Crystal record: AuGa3 (Amm2)

The starting structure is that of Ga (Cmcm), with 1/4 of the Ga replaced by Au in one ordered arrangement.

Structure relaxed by PBEsol in the program GPAW. Relaxed separately: the machine-learned potential MACE-MPA-0 and PBE (our DFT code).

Computing times, on virtual CPUs of a shared Intel Xeon (Granite Rapids) server
Method | k-points | One run
PBEsol (GPAW) | 6×13×13 | not given
PBE (our DFT code) | 6×13×13 | 61 s on 1 CPU
r2SCAN (our DFT code) | 6×13×13 | 2 min on 1 CPU
MACE-MPA-0 | n/a | under 1 s on 1 CPU
One run is the wall time to compute the 4-atom cell from scratch, at fixed geometry with those k-points, plus any analysis of its bands, orbitals and charges, which differs between methods.

A machine-learned potential finds that this structure, once disturbed, distorts and gains at least 17 meV per atom. The density of states is a broadened average over interpolated bands, and can be 20% or more from the value at the Fermi level itself. The Fermi velocity is from interpolated bands, which at times puts it 10 to 20% too low. The k-mesh alone can make changes of about 3% in the density of states, so its trend here is hardly resolved.

Orthorhombic, Amm2 (No. 38), with a = 5.969 Å, b = 2.882 Å, c = 8.267 Å
Ga 2b (1/2, 0, 0.135), 4c (0.244, 0, 0.864)
Au 2a (0, 0, 0.136)

Property | PBEsol | MACE-MPA-0 | PBE
Formation energy (eV/atom) | −0.086 | −0.070 | −0.059
Volume per atom (Å³) | 17.77 | 18.85 | 18.85
Bulk modulus (GPa) | n/a | 49 | n/a
Density of states at E_F (states/eV per atom) | 0.35 | n/a | 0.40
Mean Fermi velocity (10⁵ m/s) | 10.5 | n/a | 10.0

It has no band gap in PBEsol, and the states at the Fermi level are mainly Ga p and Ga s.

At 0 K, MACE-MPA-0 finds it unstable, with imaginary vibration in a supercell of 32 atoms (down to 33i cm⁻¹).